Relaxed structures: SiO2

Hydrostatic pressure was applied to SiO2. The atoms and the lattice relaxed at each pressure.

SiO2 (Cc), at 2 GPa, relaxed in PBEsol (VASP):
{"group": "Cc", "cell": {"a": 5.008, "b": 8.322, "c": 8.084, "beta": 93.53}, "sites": [["O", "4a", 0.1158, 0.3275, 0.5249], ["O", "4a", 0.1512, 0.4172, 0.8381], ["O", "4a", 0.2678, 0.2893, 0.223], ["O", "4a", 0.2713, 0.1219, 0.7622], ["Si", "4a", 0.0733, 0.2703, 0.7114], ["Si", "4a", 0.0778, 0.393, 0.3381]]}

SiO2 (Cc), at 4 GPa, relaxed in PBEsol (VASP):
{"group": "Cc", "cell": {"a": 4.93, "b": 8.086, "c": 7.931, "beta": 94.77}, "sites": [["O", "4a", 0.1206, 0.3265, 0.5254], ["O", "4a", 0.1633, 0.403, 0.8473], ["O", "4a", 0.2586, 0.2968, 0.2161], ["O", "4a", 0.2643, 0.1007, 0.7593], ["Si", "4a", 0.0719, 0.259, 0.7106], ["Si", "4a", 0.0785, 0.4034, 0.3389]]}

SiO2 (Cc), at 6 GPa, relaxed in PBEsol (VASP):
{"group": "Cc", "cell": {"a": 4.851, "b": 7.933, "c": 7.844, "beta": 95.58}, "sites": [["O", "4a", 0.1275, 0.3254, 0.5258], ["O", "4a", 0.1729, 0.3957, 0.8515], ["O", "4a", 0.2497, 0.2985, 0.2114], ["O", "4a", 0.2575, 0.0881, 0.7595], ["Si", "4a", 0.0706, 0.2532, 0.7098], ["Si", "4a", 0.079, 0.4086, 0.3397]]}
